Crystal record: MgHfAsP (P2/m)

MgHfAsP was modelled from MgHfAs2 (R-3m) by replacing 50% of the As by P in an ordered pattern.

Structure relaxed by r2SCAN in our DFT code. Relaxed separately: the hybrid HSE06 (our DFT code), PBEsol (our DFT code) and the machine-learned potential PET-OMat-S.

Computing times, on virtual CPUs of a shared AMD EPYC server
Method | k-points | One run
r2SCAN (our DFT code) | 9×6×6 | 2 min on 1 CPU
r2SCAN (VASP) | 9×6×6 | not given
PBEsol (our DFT code) | 9×6×6 | 63 s on 1 CPU
MS-B86bl (VASP) | 9×6×6 | not given
r2SCAN+SOC (our DFT code) | 9×6×6 | 1.8 min on 2 CPUs
HSE06 (our DFT code) | 7×5×5 | 62 s on 4 CPUs
HISS (our DFT code) | 7×5×5 | 63 s on 4 CPUs
PET-OMat-S | n/a | under 1 s on 1 CPU
One run is the wall time to compute the 8-atom cell from scratch, at fixed geometry with those k-points, plus any analysis of its bands, orbitals and charges, which differs between methods.

The formation energy's elemental references include orthorhombic P. HSE06 tends to make a metal's bands too wide and its moments too large, so a GGA is often nearer to measurement. The density of states is a broadened average over interpolated bands, and can be 20% or more from the value at the Fermi level itself.

Property | Method and value
Formation energy (eV/atom) | r2SCAN gives −0.990, HSE06 gives −0.961, PBEsol gives −0.836, PET-OMat-S gives −0.818
Volume per atom (Å³) | r2SCAN gives 19.64, HSE06 gives 19.63, PBEsol gives 19.17, PET-OMat-S gives 19.87
Bulk modulus (GPa) | PBEsol gives 90, PET-OMat-S gives 83
Density of states within 0.4 eV of E_F (states/eV per atom) | r2SCAN gives 0.14, HSE06 gives 0.10, PBEsol gives 0.19
Shear modulus (GPa) | PBEsol gives 49, PET-OMat-S gives 48
Debye temperature from elasticity (K) | PBEsol gives 335, PET-OMat-S gives 335

It has no band gap in r2SCAN, and the states at the Fermi level are mainly Hf d and As p. It has none in HSE06 or HISS either.

At 0 K, r2SCAN finds no imaginary vibration at the zone centre. Its r2SCAN energy of mixing from MgHfAs2 and MgHfP2 in the R-3m structure is +10 meV/atom.

The crystal is monoclinic (P2/m). Its primitive cell in fractional coordinates:
a, b, c = 3.792, 6.567, 6.678 Å; α, β, γ = 70.91°, 90°, 90°
Mg 0 0 0
Mg 0.5 0.5 0
P 0.5 0.2538 0.7366
P 0.5 0.7462 0.2634
As 0 0.751 0.7495
As 0 0.249 0.2505
Hf 0 0.5 0.5
Hf 0.5 0 0.5